Tetragonal In4AlAsSb4 from first principles

The starting structure is that of InSb (Pm-3m), with 1/5 of the Sb replaced by As and 1/5 of the In replaced by Al in one ordered arrangement.

We optimised the atoms and lattice with plane-wave PBEsol in VASP, keeping the symmetry. For comparison we relaxed it with the machine-learned potential PET-OMAD-S.

Computing times, on virtual CPUs of a shared server
Method | k-points | One run
PBEsol (VASP) | 8×8×2 | 3.6 min on 2 CPUs
r2SCAN (VASP) | 8×8×2 | 8.7 min on 4 CPUs
PET-OMAD-S | n/a | under 1 s on 1 CPU
One run is the wall time to compute the 10-atom cell from scratch, at fixed geometry with those k-points, plus any analysis of its bands, orbitals and charges, which differs between methods.

A machine-learned potential finds that this structure, once disturbed, distorts and gains at least 41 meV per atom. The density of states is a broadened average over interpolated bands, and can be 20% or more from the value at the Fermi level itself. The k-mesh alone can make changes of about 3% in the density of states, so its trend here is hardly resolved.

Formation energy (eV/atom): PBEsol gives 0.090, PET-OMAD-S gives 0.089
Volume per atom (Å³): PBEsol gives 26.46, PET-OMAD-S gives 26.35
Density of states at E_F (states/eV per atom): PBEsol gives 0.45

It has no band gap in PBEsol.

At 0 K, PET-OMAD-S finds it unstable, with imaginary vibration at the zone centre (down to 25i cm⁻¹). In PBEsol it is unstable against its elements.

The crystal is tetragonal (P4mm). Its primitive cell in extended XYZ format, in Å:
10
Lattice="4.0115 0 0 0 4.0115 0 0 0 16.4431" pbc="T T T"
Al 0 0 13.655
As 2.006 2.006 7.25
In 0 0 0.149
In 0 0 3.38
In 0 0 7.641
In 0 0 10.521
Sb 2.006 2.006 1.322
Sb 2.006 2.006 4.589
Sb 2.006 2.006 11.298
Sb 2.006 2.006 14.189